Relaxed structures: InGaSSe

In InGaSSe, one Se atom in 8 was replaced by P, Cl or Sb. All runs used one cell of 32 atoms, in which the atoms and the lattice relaxed.

InGaSSe (P-6m2), relaxed in rVV10:
{"group": "P-6m2", "cell": {"a": 3.89, "c": 16.296}, "sites": [["Ga", "2h", "1/3", "2/3", 0.424], ["In", "2g", 0, 0, 0.0869], ["S", "2h", "1/3", "2/3", 0.1615], ["Se", "2g", 0, 0, 0.3529]]}

InGaSSe (P-6m2), relaxed in r2SCAN+D3(BJ):
{"group": "P-6m2", "cell": {"a": 3.809, "c": 16.312}, "sites": [["Ga", "2h", "1/3", "2/3", 0.4255], ["In", "2g", 0, 0, 0.0854], ["S", "2h", "1/3", "2/3", 0.1591], ["Se", "2g", 0, 0, 0.3563]]}

P substituting for Se in InGaSSe (P-6m2), 1 in 8, spin-polarized, relaxed in rVV10:
{"group": "P3m1", "cell": {"a": 7.798, "c": 16.048}, "sites": [["Ga", "1c", "2/3", "1/3", 0.4217], ["Ga", "1c", "2/3", "1/3", 0.5764], ["Ga", "3d", 0.1574, 0.3147, 0.4185], ["Ga", "3d", 0.1662, 0.3325, 0.5743], ["In", "1a", 0, 0, 0.09], ["In", "1a", 0, 0, 0.9134], ["In", "3d", 0.0002, 0.5001, 0.9128], ["In", "3d", 0.0004, 0.5002, 0.0895], ["P", "1a", 0, 0, 0.3533], ["S", "1c", "2/3", "1/3", 0.1642], ["S", "1c", "2/3", "1/3", 0.8376], ["S", "3d", 0.1665, 0.333, 0.8376], ["S", "3d", 0.1666, 0.3332, 0.1649], ["Se", "1a", 0, 0, 0.6475], ["Se", "3d", 0.0009, 0.5004, 0.6467], ["Se", "3d", 0.0015, 0.5008, 0.3543]]}

Cl substituting for Se in InGaSSe (P-6m2), 1 in 8, relaxed in rVV10:
{"group": "P3m1", "cell": {"a": 7.812, "c": 16.183}, "sites": [["Cl", "1a", 0, 0, 0.3645], ["Ga", "1c", "2/3", "1/3", 0.4217], ["Ga", "1c", "2/3", "1/3", 0.5755], ["Ga", "3d", 0.1669, 0.3338, 0.5794], ["Ga", "3d", 0.1793, 0.3586, 0.4248], ["In", "1a", 0, 0, 0.0871], ["In", "1a", 0, 0, 0.9115], ["In", "3d", 0.0002, 0.5001, 0.0875], ["In", "3d", 0.0004, 0.5002, 0.9117], ["S", "1c", "2/3", "1/3", 0.1626], ["S", "1c", "2/3", "1/3", 0.8368], ["S", "3d", 0.1663, 0.3326, 0.1626], ["S", "3d", 0.1666, 0.3332, 0.8365], ["Se", "1a", 0, 0, 0.6482], ["Se", "3d", 0.5015, 0.0029, 0.6483], ["Se", "3d", 0.5017, 0.0034, 0.3467]]}

Sb substituting for Se in InGaSSe (P-6m2), 1 in 8, spin-polarized, relaxed in rVV10:
{"group": "P3m1", "cell": {"a": 7.87, "c": 16.149}, "sites": [["Ga", "1c", "2/3", "1/3", 0.4255], ["Ga", "1c", "2/3", "1/3", 0.5795], ["Ga", "3d", 0.1634, 0.3268, 0.4228], ["Ga", "3d", 0.1668, 0.3337, 0.5776], ["In", "1a", 0, 0, 0.0853], ["In", "1a", 0, 0, 0.91], ["In", "3d", 0.5001, 0.0002, 0.9115], ["In", "3d", 0.5002, 0.0005, 0.0873], ["S", "1c", "2/3", "1/3", 0.1614], ["S", "1c", "2/3", "1/3", 0.8378], ["S", "3d", 0.1662, 0.3324, 0.1601], ["S", "3d", 0.1671, 0.3342, 0.8376], ["Sb", "1a", 0, 0, 0.3377], ["Se", "1a", 0, 0, 0.6484], ["Se", "3d", 0.0002, 0.5001, 0.6491], ["Se", "3d", 0.0016, 0.5008, 0.359]]}
